Computed properties of LuNiPd3In (R3m)

This crystal was modelled from GdNi4Au (F-43m) by replacing Au by In, then replacing 75% of the Ni by Pd in an ordered pattern, then replacing Gd by Lu.

Structure relaxed by PBEsol in our DFT code. Relaxed separately: the machine-learned potential PET-OMat-S.

Computing times, on virtual CPUs of a shared AMD EPYC server
Method | k-points | One run
PBEsol (our DFT code) | 9×9×9 | 54 s on 1 CPU
r2SCAN (VASP) | 9×9×9 | not given
MGGAC (VASP) | 9×9×9 | not given
PET-OMat-S | n/a | under 1 s on 1 CPU
One run is the wall time to compute the 6-atom cell from scratch, at fixed geometry with those k-points, plus any analysis of its bands, orbitals and charges, which differs between methods.

A machine-learned potential finds that this structure, once disturbed, distorts and gains at least 7 meV per atom. The properties listed below are for a state with no moment on Ni. The density of states is a broadened average over interpolated bands, and can be 20% or more from the value at the Fermi level itself.

The crystal is trigonal (R3m). Its primitive cell in extended XYZ format, in Å:
6
Lattice="0.1513 3.5849 3.5849 3.7362 0 3.7362 3.7362 3.7362 0" pbc="T T T"
Pd 4.73 2.743 4.606
Pd 4.73 4.606 2.743
Pd 2.867 2.743 2.743
Ni 2.942 4.53 4.53
Lu 0.155 3.582 3.582
In 5.694 5.515 5.515

At 0 K, PBEsol finds it unstable, with imaginary vibration at the zone centre (down to 42i cm⁻¹).

Method | Formation energy (eV/atom) | Volume per atom (Å³) | Density of states at E_F (states/eV per atom) | Highest phonon at Γ (cm⁻¹)
PBEsol | −0.586 | 16.33 | 0.61 | 310
PET-OMat-S | −0.599 | 17.06 | n/a | 288

It has no band gap in PBEsol, and the states at the Fermi level are mainly Pd d and Ni d. The hybrid HISS in our DFT code has no result, as its electronic state failed the program's own checks. The hybrid HSE06 in our DFT code has no result, as its electronic state failed the program's own checks.